Relaxed structures: W2MoS6

Biaxial strain was applied to W2MoS6 in the (0001) plane. Positive strain is tensile. The atoms and the rest of the lattice relaxed, so that the only stress is the imposed one.

W2MoS6 (P3m1), relaxed in r2SCAN+D3(BJ) (our DFT code):
{"group": "P3m1", "cell": {"a": 3.17, "c": 18.546}, "sites": [["Mo", "1a", 0, 0, 0.3328], ["S", "1a", 0, 0, 0.0838], ["S", "1a", 0, 0, 0.9156], ["S", "1b", "1/3", "2/3", 0.5814], ["S", "1b", "1/3", "2/3", 0.7496], ["S", "1c", "2/3", "1/3", 0.249], ["S", "1c", "2/3", "1/3", 0.4165], ["W", "1b", "1/3", "2/3", 0.9997], ["W", "1c", "2/3", "1/3", 0.6655]]}

W2MoS6 (P3m1), relaxed in rVV10 (our DFT code):
{"group": "P3m1", "cell": {"a": 3.217, "c": 18.623}, "sites": [["Mo", "1a", 0, 0, 0.3328], ["S", "1a", 0, 0, 0.0847], ["S", "1a", 0, 0, 0.9146], ["S", "1b", "1/3", "2/3", 0.5806], ["S", "1b", "1/3", "2/3", 0.7506], ["S", "1c", "2/3", "1/3", 0.2481], ["S", "1c", "2/3", "1/3", 0.4173], ["W", "1b", "1/3", "2/3", 0.9997], ["W", "1c", "2/3", "1/3", 0.6656]]}

W2MoS6 (P3m1), relaxed in LDA (GPAW):
{"group": "P3m1", "cell": {"a": 3.125, "c": 18.068}, "sites": [["Mo", "1a", 0, 0, 0.3328], ["S", "1a", 0, 0, 0.0862], ["S", "1a", 0, 0, 0.9136], ["S", "1b", "1/3", "2/3", 0.5789], ["S", "1b", "1/3", "2/3", 0.7515], ["S", "1c", "2/3", "1/3", 0.2471], ["S", "1c", "2/3", "1/3", 0.4185], ["W", "1b", "1/3", "2/3", 0.9999], ["W", "1c", "2/3", "1/3", 0.6652]]}

W2MoS6 (P3m1), -3% biaxial strain in the (0001) plane, relaxed in r2SCAN+D3(BJ) (our DFT code):
{"group": "P3m1", "cell": {"a": 3.075, "c": 18.839}, "sites": [["Mo", "1a", 0, 0, 0.3328], ["S", "1a", 0, 0, 0.0842], ["S", "1a", 0, 0, 0.915], ["S", "1b", "1/3", "2/3", 0.5809], ["S", "1b", "1/3", "2/3", 0.7501], ["S", "1c", "2/3", "1/3", 0.2486], ["S", "1c", "2/3", "1/3", 0.4169], ["W", "1b", "1/3", "2/3", 0.9996], ["W", "1c", "2/3", "1/3", 0.6656]]}

W2MoS6 (P3m1), -3% biaxial strain in the (0001) plane, relaxed in rVV10 (our DFT code):
{"group": "P3m1", "cell": {"a": 3.12, "c": 18.969}, "sites": [["Mo", "1a", 0, 0, 0.3328], ["S", "1a", 0, 0, 0.0849], ["S", "1a", 0, 0, 0.9143], ["S", "1b", "1/3", "2/3", 0.5803], ["S", "1b", "1/3", "2/3", 0.7509], ["S", "1c", "2/3", "1/3", 0.248], ["S", "1c", "2/3", "1/3", 0.4176], ["W", "1b", "1/3", "2/3", 0.9996], ["W", "1c", "2/3", "1/3", 0.6656]]}

W2MoS6 (P3m1), -3% biaxial strain in the (0001) plane, relaxed in LDA (GPAW):
{"group": "P3m1", "cell": {"a": 3.032, "c": 18.442}, "sites": [["Mo", "1a", 0, 0, 0.3329], ["S", "1a", 0, 0, 0.0864], ["S", "1a", 0, 0, 0.9134], ["S", "1b", "1/3", "2/3", 0.5787], ["S", "1b", "1/3", "2/3", 0.7517], ["S", "1c", "2/3", "1/3", 0.247], ["S", "1c", "2/3", "1/3", 0.4187], ["W", "1b", "1/3", "2/3", 0.9999], ["W", "1c", "2/3", "1/3", 0.6653]]}

W2MoS6 (P3m1), -1.5% biaxial strain in the (0001) plane, relaxed in r2SCAN+D3(BJ) (our DFT code):
{"group": "P3m1", "cell": {"a": 3.122, "c": 18.691}, "sites": [["Mo", "1a", 0, 0, 0.3328], ["S", "1a", 0, 0, 0.084], ["S", "1a", 0, 0, 0.9153], ["S", "1b", "1/3", "2/3", 0.5812], ["S", "1b", "1/3", "2/3", 0.7499], ["S", "1c", "2/3", "1/3", 0.2488], ["S", "1c", "2/3", "1/3", 0.4167], ["W", "1b", "1/3", "2/3", 0.9997], ["W", "1c", "2/3", "1/3", 0.6655]]}

W2MoS6 (P3m1), -1.5% biaxial strain in the (0001) plane, relaxed in rVV10 (our DFT code):
{"group": "P3m1", "cell": {"a": 3.168, "c": 18.793}, "sites": [["Mo", "1a", 0, 0, 0.3328], ["S", "1a", 0, 0, 0.0848], ["S", "1a", 0, 0, 0.9144], ["S", "1b", "1/3", "2/3", 0.5804], ["S", "1b", "1/3", "2/3", 0.7508], ["S", "1c", "2/3", "1/3", 0.2481], ["S", "1c", "2/3", "1/3", 0.4174], ["W", "1b", "1/3", "2/3", 0.9996], ["W", "1c", "2/3", "1/3", 0.6656]]}

W2MoS6 (P3m1), -1.5% biaxial strain in the (0001) plane, relaxed in LDA (GPAW):
{"group": "P3m1", "cell": {"a": 3.079, "c": 18.247}, "sites": [["Mo", "1a", 0, 0, 0.3329], ["S", "1a", 0, 0, 0.0863], ["S", "1a", 0, 0, 0.9134], ["S", "1b", "1/3", "2/3", 0.5788], ["S", "1b", "1/3", "2/3", 0.7517], ["S", "1c", "2/3", "1/3", 0.247], ["S", "1c", "2/3", "1/3", 0.4187], ["W", "1b", "1/3", "2/3", 0.9999], ["W", "1c", "2/3", "1/3", 0.6653]]}

W2MoS6 (P3m1), +1.5% biaxial strain in the (0001) plane, relaxed in r2SCAN+D3(BJ) (our DFT code):
{"group": "P3m1", "cell": {"a": 3.217, "c": 18.404}, "sites": [["Mo", "1a", 0, 0, 0.3328], ["S", "1a", 0, 0, 0.0836], ["S", "1a", 0, 0, 0.9158], ["S", "1b", "1/3", "2/3", 0.5816], ["S", "1b", "1/3", "2/3", 0.7494], ["S", "1c", "2/3", "1/3", 0.2492], ["S", "1c", "2/3", "1/3", 0.4163], ["W", "1b", "1/3", "2/3", 0.9997], ["W", "1c", "2/3", "1/3", 0.6655]]}

W2MoS6 (P3m1), +1.5% biaxial strain in the (0001) plane, relaxed in rVV10 (our DFT code):
{"group": "P3m1", "cell": {"a": 3.265, "c": 18.457}, "sites": [["Mo", "1a", 0, 0, 0.3327], ["S", "1a", 0, 0, 0.0846], ["S", "1a", 0, 0, 0.9148], ["S", "1b", "1/3", "2/3", 0.5807], ["S", "1b", "1/3", "2/3", 0.7505], ["S", "1c", "2/3", "1/3", 0.2482], ["S", "1c", "2/3", "1/3", 0.4172], ["W", "1b", "1/3", "2/3", 0.9997], ["W", "1c", "2/3", "1/3", 0.6656]]}

W2MoS6 (P3m1), +1.5% biaxial strain in the (0001) plane, relaxed in LDA (GPAW):
{"group": "P3m1", "cell": {"a": 3.172, "c": 17.887}, "sites": [["Mo", "1a", 0, 0, 0.3328], ["S", "1a", 0, 0, 0.0862], ["S", "1a", 0, 0, 0.9137], ["S", "1b", "1/3", "2/3", 0.579], ["S", "1b", "1/3", "2/3", 0.7514], ["S", "1c", "2/3", "1/3", 0.2471], ["S", "1c", "2/3", "1/3", 0.4185], ["W", "1b", "1/3", "2/3", 0], ["W", "1c", "2/3", "1/3", 0.6652]]}

W2MoS6 (P3m1), +3% biaxial strain in the (0001) plane, relaxed in r2SCAN+D3(BJ) (our DFT code):
{"group": "P3m1", "cell": {"a": 3.265, "c": 18.264}, "sites": [["Mo", "1a", 0, 0, 0.3327], ["S", "1a", 0, 0, 0.0834], ["S", "1a", 0, 0, 0.9161], ["S", "1b", "1/3", "2/3", 0.5818], ["S", "1b", "1/3", "2/3", 0.7492], ["S", "1c", "2/3", "1/3", 0.2493], ["S", "1c", "2/3", "1/3", 0.4161], ["W", "1b", "1/3", "2/3", 0.9998], ["W", "1c", "2/3", "1/3", 0.6655]]}

W2MoS6 (P3m1), +3% biaxial strain in the (0001) plane, relaxed in rVV10 (our DFT code):
{"group": "P3m1", "cell": {"a": 3.313, "c": 18.295}, "sites": [["Mo", "1a", 0, 0, 0.3327], ["S", "1a", 0, 0, 0.0845], ["S", "1a", 0, 0, 0.9149], ["S", "1b", "1/3", "2/3", 0.5808], ["S", "1b", "1/3", "2/3", 0.7504], ["S", "1c", "2/3", "1/3", 0.2482], ["S", "1c", "2/3", "1/3", 0.4172], ["W", "1b", "1/3", "2/3", 0.9997], ["W", "1c", "2/3", "1/3", 0.6656]]}

W2MoS6 (P3m1), +3% biaxial strain in the (0001) plane, relaxed in LDA (GPAW):
{"group": "P3m1", "cell": {"a": 3.219, "c": 17.713}, "sites": [["Mo", "1a", 0, 0, 0.3327], ["S", "1a", 0, 0, 0.0861], ["S", "1a", 0, 0, 0.9139], ["S", "1b", "1/3", "2/3", 0.5791], ["S", "1b", "1/3", "2/3", 0.7514], ["S", "1c", "2/3", "1/3", 0.247], ["S", "1c", "2/3", "1/3", 0.4184], ["W", "1b", "1/3", "2/3", 0], ["W", "1c", "2/3", "1/3", 0.6653]]}

W2MoS6 (P3m1), +3% biaxial strain in the (0001) plane, other dimensions held, relaxed in r2SCAN+D3(BJ) (our DFT code):
{"group": "P3m1", "cell": {"a": 3.265, "c": 18.546}, "sites": [["Mo", "1a", 0, 0, 0.3327], ["S", "1a", 0, 0, 0.0823], ["S", "1a", 0, 0, 0.9173], ["S", "1b", "1/3", "2/3", 0.583], ["S", "1b", "1/3", "2/3", 0.748], ["S", "1c", "2/3", "1/3", 0.2505], ["S", "1c", "2/3", "1/3", 0.415], ["W", "1b", "1/3", "2/3", 0.9998], ["W", "1c", "2/3", "1/3", 0.6655]]}

W2MoS6 (P3m1), +3% biaxial strain in the (0001) plane, other dimensions held, relaxed in rVV10 (our DFT code):
{"group": "P3m1", "cell": {"a": 3.313, "c": 18.623}, "sites": [["Mo", "1a", 0, 0, 0.3327], ["S", "1a", 0, 0, 0.0831], ["S", "1a", 0, 0, 0.9163], ["S", "1b", "1/3", "2/3", 0.5822], ["S", "1b", "1/3", "2/3", 0.749], ["S", "1c", "2/3", "1/3", 0.2496], ["S", "1c", "2/3", "1/3", 0.4158], ["W", "1b", "1/3", "2/3", 0.9997], ["W", "1c", "2/3", "1/3", 0.6656]]}

W2MoS6 (P3m1), +3% biaxial strain in the (0001) plane, other dimensions held, relaxed in LDA (GPAW):
{"group": "P3m1", "cell": {"a": 3.219, "c": 18.069}, "sites": [["Mo", "1a", 0, 0, 0.3328], ["S", "1a", 0, 0, 0.0845], ["S", "1a", 0, 0, 0.9155], ["S", "1b", "1/3", "2/3", 0.5806], ["S", "1b", "1/3", "2/3", 0.7497], ["S", "1c", "2/3", "1/3", 0.2487], ["S", "1c", "2/3", "1/3", 0.4169], ["W", "1b", "1/3", "2/3", 0], ["W", "1c", "2/3", "1/3", 0.6652]]}
